Magnetic moments of LuYCo8B8 (P-4m2)

The starting structure is that of LuYRh8B8 (P-4m2), with Rh replaced by Co.

Method
VASP relaxed the atoms and the lattice in PBE, with PBE PAW potentials (B, Co, Y_sv, Lu_3), a 520 eV cutoff, Gaussian smearing of 0.1 eV and 5×5×4 k-points along the computed cell's own vectors. The spins are collinear and spin–orbit coupling is left out, so no moment has an orbital part. An atom's moment is the part within a sphere round it, so the atoms' moments needn't add up to the cell's.

Computing times, on virtual CPUs of a shared server
Method | k-points | Work | Runs | Total CPU time
PBE (VASP) | 5×5×4 | 1 cell of 18 atoms, relaxed | 4 | 44 min
A total includes any relaxation, mostly from another method's geometry, and further runs for band edges, spin states, other properties or references, whose cells and meshes can differ.

The PBE formation energy is against the pure elements, each relaxed by the same method, and has no fitted corrections. In a test on known compounds, such values lay typically 0.05 eV per atom from measured enthalpies, and over 0.18 in one case of ten. It doesn't show whether the crystal is stable against other compounds.

Structure
The crystal is tetragonal (P-4m2). Its 18-atom cell in extended XYZ format, in Å:
18
Lattice="4.99 0 0 0 4.99 0 0 0 6.9443" pbc="T T T"
B 1.621 0 1.099
B 3.369 0 1.099
B 2.495 4.114 4.585
B 2.495 0.876 4.585
B 0.876 2.495 2.36
B 4.114 2.495 2.36
B 0 3.369 5.845
B 0 1.621 5.845
Co 3.759 0 6.005
Co 1.231 0 6.005
Co 2.495 1.27 2.515
Co 2.495 3.72 2.515
Co 3.72 2.495 4.429
Co 1.27 2.495 4.429
Co 0 1.231 0.939
Co 0 3.759 0.939
Y 0 0 3.472
Lu 2.495 2.495 0

Spin moments in μB, in the same order of atoms:
PBE: 0.00 0.00 0.00 0.00 0.00 0.00 0.00 0.00 0.00 0.00 0.00 0.00 0.00 0.00 0.00 0.00 0.00 0.00

Results
Property | Method and value
Net spin moment of the 18-atom cell | PBE gives 0.00 μB
Formation energy | PBE gives −0.517 eV/atom
Volume | PBE gives 9.61 Å³ per atom

In PBE the state given has no atom with a moment of 0.1 μB or more, and no gap or one of under 0.1 eV. Its spins started with sizes of 2.5 μB on Co. The crystal was first relaxed from a start with parallel spins, and two other patterns of signs were then tried at that geometry. Both ended with much the same moments as the first. An order that wasn't tried may lie lower. The relaxation kept the symmetry of the atoms and their starting spins. Any distortions of under 0.02 Å were then averaged out.